Crystal record: W2CoIr (Pmma)

W2CoIr was derived from WIr (Pmma) by making a 1 + 1 superlattice of Ir and Co (010) planes.

Method
Structure relaxed by r2SCAN in the program VASP. Relaxed separately: PBEsol (GPAW) and the machine-learned potential PET-OMat-S.

Computing times, on virtual CPUs of a shared Intel Xeon server
Method | k-points | One run
r2SCAN (VASP) | 9×9×8 | not given
r2SCAN (GPAW) | 9×9×8 | 7.5 min on 8 CPUs
PBEsol (GPAW) | 9×9×8 | 3.1 min on 8 CPUs
OFR2 (VASP) | 9×9×8 | not given
LAK (VASP) | 9×9×8 | not given
PET-OMat-S | n/a | under 1 s on 1 CPU
One run is the wall time to compute the 8-atom cell from scratch, at fixed geometry with those k-points, plus any analysis of its bands, orbitals and charges, which differs between methods.

The properties listed below are for a state with no moment on Co. The density of states is a broadened average over interpolated bands, and can be 20% or more from the value at the Fermi level itself.

Structure
Orthorhombic, Pmma (No. 51), with a = 4.405 Å, b = 5.386 Å, c = 4.723 Å
W 4k (3/4, 0.243, 0.178)
Co 2e (1/4, 0, 0.334)
Ir 2f (1/4, 1/2, 0.321)

Stability
At 0 K, PET-OMat-S finds no imaginary vibration in a supercell of 64 atoms.

Properties
Method | Formation energy (eV/atom) | Volume per atom (Å³) | Bulk modulus (GPa) | Density of states within 0.4 eV of E_F (states/eV per atom)
r2SCAN | −0.015 | 14.01 | n/a | 0.78
PBEsol | −0.120 | 13.81 | n/a | 0.81
PET-OMat-S | −0.107 | 14.25 | 288 | n/a

It has no band gap in r2SCAN, and the states at the Fermi level are mainly W d and Co d.